NiAu4Cu (P4/mmm)

NiAu4Cu was derived from NiAu4Ag (P4/mmm) by replacing Ag by Cu.

How was it computed?
The geometry is from r2SCAN (500 eV cutoff) under symmetry constraints. Values from the hybrid HSE06, PBEsol and the machine-learned potential SevenNet-l3i5 follow a separate relaxation.

Computing times, on virtual CPUs of a shared Intel Xeon server
Method | k-points | One run
r2SCAN | 12×12×3 | 2.3 min on 1 CPU
PBEsol | 12×12×3 | 1.7 min on 1 CPU
r2SCAN+rVV10 | 12×12×3 | 59 s on 1 CPU
HSE06 | 10×10×3 | 2.1 min on 4 CPUs
SevenNet-l3i5 | n/a | 1.6 s on 1 CPU
One run is the wall time to compute the 6-atom cell from scratch, at fixed geometry with those k-points, plus any analysis of its bands, orbitals and charges, which differs between methods.

The properties listed below are for a state with no moment on Ni. HSE06 tends to make a metal's bands too wide and its moments too large, so a GGA is often nearer to measurement. The density of states is a broadened average over interpolated bands, and can be 20% or more from the value at the Fermi level itself.

Where are the atoms?
data_NiAu4Cu
_symmetry_space_group_name_H-M 'P4/mmm'
_symmetry_Int_Tables_number 123
_cell_length_a 2.902
_cell_length_b 2.902
_cell_length_c 10.931
_cell_angle_alpha 90
_cell_angle_beta 90
_cell_angle_gamma 90
loop_
_atom_site_label
_atom_site_fract_x
_atom_site_fract_y
_atom_site_fract_z
Ni1 0 0 0
Cu1 0.5 0.5 0.5
Au1 0 0 0.3436
Au2 0.5 0.5 0.1511

What does the calculation predict?
Property | Method and value
Formation energy (eV/atom) | r2SCAN gives 0.016, HSE06 gives 0.039, PBEsol gives 0.002, SevenNet-l3i5 gives 0.078
Volume per atom (Å³) | r2SCAN gives 15.34, HSE06 gives 15.42, PBEsol gives 14.95, SevenNet-l3i5 gives 15.95
Bulk modulus (GPa) | PBEsol gives 179, SevenNet-l3i5 gives 113
Density of states at E_F (states/eV per atom) | r2SCAN gives 0.43, HSE06 gives 0.30, PBEsol gives 0.45
Shear modulus (GPa) | PBEsol gives 37, SevenNet-l3i5 gives 11
Debye temperature from elasticity (K) | PBEsol gives 202, SevenNet-l3i5 gives 110
Highest phonon at Γ (cm⁻¹) | r2SCAN gives 211, HSE06 gives 209, PBEsol gives 221, SevenNet-l3i5 gives 166

It has no band gap in r2SCAN. It has none in HSE06 either.

What is known of its stability?
At 0 K, r2SCAN finds no imaginary vibration at the zone centre.